Relaxed structures: TiO2

In TiO2, one Ti atom in 10 was replaced by Pd or Bi. All runs used one cell of 30 atoms, in which the atoms and the lattice relaxed.

TiO2 (I41/amd), relaxed in BEEF-vdW (VASP):
{"group": "I4_1/amd", "origin": 2, "cell": {"a": 3.815, "c": 9.734}, "sites": [["O", "8e", 0, 0.25, 0.1684], ["Ti", "4b", 0, 0.25, 0.375]]}

TiO2 (I41/amd), relaxed in r2SCAN+D3(BJ)-ATM (our DFT code):
{"group": "I4_1/amd", "origin": 2, "cell": {"a": 3.774, "c": 9.547}, "sites": [["O", "8e", 0, 0.25, 0.1673], ["Ti", "4b", 0, 0.25, 0.375]]}

Pd substituting for Ti in TiO2 (I41/amd), 1 in 10, relaxed in HSE06 (our DFT code):
{"group": "I-4", "cell": {"a": 8.454, "c": 9.518}, "sites": [["O", "4e", 0, 0, 0.2934], ["O", "4f", 0, 0.5, 0.5443], ["O", "8g", 0.0981, 0.1981, 0.0451], ["O", "8g", 0.1001, 0.7004, 0.7919], ["O", "8g", 0.1009, 0.6986, 0.2068], ["O", "8g", 0.1031, 0.2039, 0.46], ["Pd", "2b", 0, 0, 0.5], ["Ti", "2d", 0, 0.5, 0.75], ["Ti", "8g", 0.0991, 0.7008, 0.9965], ["Ti", "8g", 0.0997, 0.203, 0.2511]]}

Pd substituting for Ti in TiO2 (I41/amd), 1 in 10, relaxed in PBEsol (our DFT code):
{"group": "I-4", "cell": {"a": 8.477, "c": 9.497}, "sites": [["O", "4e", 0, 0, 0.2919], ["O", "4f", 0, 0.5, 0.5429], ["O", "8g", 0.0976, 0.1976, 0.0436], ["O", "8g", 0.101, 0.6997, 0.7909], ["O", "8g", 0.101, 0.6981, 0.2078], ["O", "8g", 0.1037, 0.2037, 0.4602], ["Pd", "2b", 0, 0, 0.5], ["Ti", "2d", 0, 0.5, 0.75], ["Ti", "8g", 0.0989, 0.7005, 0.9963], ["Ti", "8g", 0.0997, 0.2033, 0.2505]]}

Pd substituting for Ti in TiO2 (I41/amd), 1 in 10, relaxed in r2SCAN (our DFT code):
{"group": "I-4", "cell": {"a": 8.498, "c": 9.52}, "sites": [["O", "4e", 0, 0, 0.2916], ["O", "4f", 0, 0.5, 0.5431], ["O", "8g", 0.098, 0.1979, 0.0438], ["O", "8g", 0.1004, 0.7001, 0.7911], ["O", "8g", 0.1008, 0.6985, 0.2078], ["O", "8g", 0.1036, 0.2041, 0.4602], ["Pd", "2b", 0, 0, 0.5], ["Ti", "2d", 0, 0.5, 0.75], ["Ti", "8g", 0.0985, 0.7008, 0.9963], ["Ti", "8g", 0.0997, 0.2032, 0.251]]}

Pd substituting for Ti in TiO2 (I41/amd), 1 in 10, relaxed in BEEF-vdW (VASP):
{"group": "I-4", "cell": {"a": 8.589, "c": 9.683}, "sites": [["O", "4e", 0, 0, 0.2916], ["O", "4f", 0, 0.5, 0.544], ["O", "8g", 0.0977, 0.1982, 0.0445], ["O", "8g", 0.1003, 0.6999, 0.7924], ["O", "8g", 0.1008, 0.6986, 0.2077], ["O", "8g", 0.1042, 0.2052, 0.4578], ["Pd", "2b", 0, 0, 0.5], ["Ti", "2d", 0, 0.5, 0.75], ["Ti", "8g", 0.0975, 0.7012, 0.9953], ["Ti", "8g", 0.0989, 0.2041, 0.2513]]}

Pd substituting for Ti in TiO2 (I41/amd), 1 in 10, relaxed in r2SCAN+D3(BJ)-ATM (our DFT code):
{"group": "I-4", "cell": {"a": 8.49, "c": 9.482}, "sites": [["O", "4e", 0, 0, 0.291], ["O", "4f", 0, 0.5, 0.5426], ["O", "8g", 0.098, 0.1978, 0.0434], ["O", "8g", 0.1004, 0.7, 0.7905], ["O", "8g", 0.1008, 0.6985, 0.2082], ["O", "8g", 0.1036, 0.2039, 0.4608], ["Pd", "2b", 0, 0, 0.5], ["Ti", "2d", 0, 0.5, 0.75], ["Ti", "8g", 0.0985, 0.7008, 0.9965], ["Ti", "8g", 0.0998, 0.2031, 0.251]]}

Bi substituting for Ti in TiO2 (I41/amd), 1 in 10, spin-polarized, relaxed in HSE06 (our DFT code):
{"group": "I-4", "cell": {"a": 8.497, "c": 9.834}, "sites": [["Bi", "2b", 0, 0, 0.5], ["O", "4e", 0, 0, 0.277], ["O", "4f", 0, 0.5, 0.5435], ["O", "8g", 0.0922, 0.7001, 0.209], ["O", "8g", 0.1017, 0.1993, 0.0432], ["O", "8g", 0.104, 0.6938, 0.8002], ["O", "8g", 0.1127, 0.2125, 0.4417], ["Ti", "2d", 0, 0.5, 0.75], ["Ti", "8g", 0.0928, 0.6997, 0.0007], ["Ti", "8g", 0.1027, 0.2051, 0.2427]]}

Bi substituting for Ti in TiO2 (I41/amd), 1 in 10, spin-polarized, relaxed in PBEsol (our DFT code):
{"group": "I-4", "cell": {"a": 8.512, "c": 9.836}, "sites": [["Bi", "2b", 0, 0, 0.5], ["O", "4e", 0, 0, 0.2753], ["O", "4f", 0, 0.5, 0.5426], ["O", "8g", 0.0923, 0.6993, 0.2095], ["O", "8g", 0.1014, 0.1983, 0.0421], ["O", "8g", 0.1052, 0.693, 0.7998], ["O", "8g", 0.115, 0.2117, 0.4414], ["Ti", "2d", 0, 0.5, 0.75], ["Ti", "8g", 0.0923, 0.6998, 0.001], ["Ti", "8g", 0.1032, 0.2049, 0.2422]]}

Bi substituting for Ti in TiO2 (I41/amd), 1 in 10, spin-polarized, relaxed in r2SCAN (our DFT code):
{"group": "I-4", "cell": {"a": 8.534, "c": 9.844}, "sites": [["Bi", "2b", 0, 0, 0.5], ["O", "4e", 0, 0, 0.2759], ["O", "4f", 0, 0.5, 0.5426], ["O", "8g", 0.0924, 0.6997, 0.2097], ["O", "8g", 0.1015, 0.1988, 0.0423], ["O", "8g", 0.1047, 0.6935, 0.7994], ["O", "8g", 0.1136, 0.2119, 0.4423], ["Ti", "2d", 0, 0.5, 0.75], ["Ti", "8g", 0.0928, 0.6998, 0.0008], ["Ti", "8g", 0.1031, 0.2051, 0.2426]]}

Bi substituting for Ti in TiO2 (I41/amd), 1 in 10, spin-polarized, relaxed in BEEF-vdW (VASP):
{"group": "I-4", "cell": {"a": 8.632, "c": 10.005}, "sites": [["Bi", "2b", 0, 0, 0.5], ["O", "4e", 0, 0, 0.2757], ["O", "4f", 0, 0.5, 0.5421], ["O", "8g", 0.0927, 0.7, 0.2114], ["O", "8g", 0.1001, 0.199, 0.0434], ["O", "8g", 0.1038, 0.6931, 0.8012], ["O", "8g", 0.1152, 0.2129, 0.4409], ["Ti", "2d", 0, 0.5, 0.75], ["Ti", "8g", 0.0929, 0.6995, 0.9988], ["Ti", "8g", 0.0998, 0.2057, 0.2418]]}

Bi substituting for Ti in TiO2 (I41/amd), 1 in 10, spin-polarized, relaxed in r2SCAN+D3(BJ)-ATM (our DFT code):
{"group": "I-4", "cell": {"a": 8.525, "c": 9.806}, "sites": [["Bi", "2b", 0, 0, 0.5], ["O", "4e", 0, 0, 0.2754], ["O", "4f", 0, 0.5, 0.5422], ["O", "8g", 0.0925, 0.6996, 0.2101], ["O", "8g", 0.1015, 0.1987, 0.0418], ["O", "8g", 0.1049, 0.6934, 0.799], ["O", "8g", 0.1138, 0.2116, 0.4427], ["Ti", "2d", 0, 0.5, 0.75], ["Ti", "8g", 0.0928, 0.6998, 0.0009], ["Ti", "8g", 0.1033, 0.205, 0.2425]]}
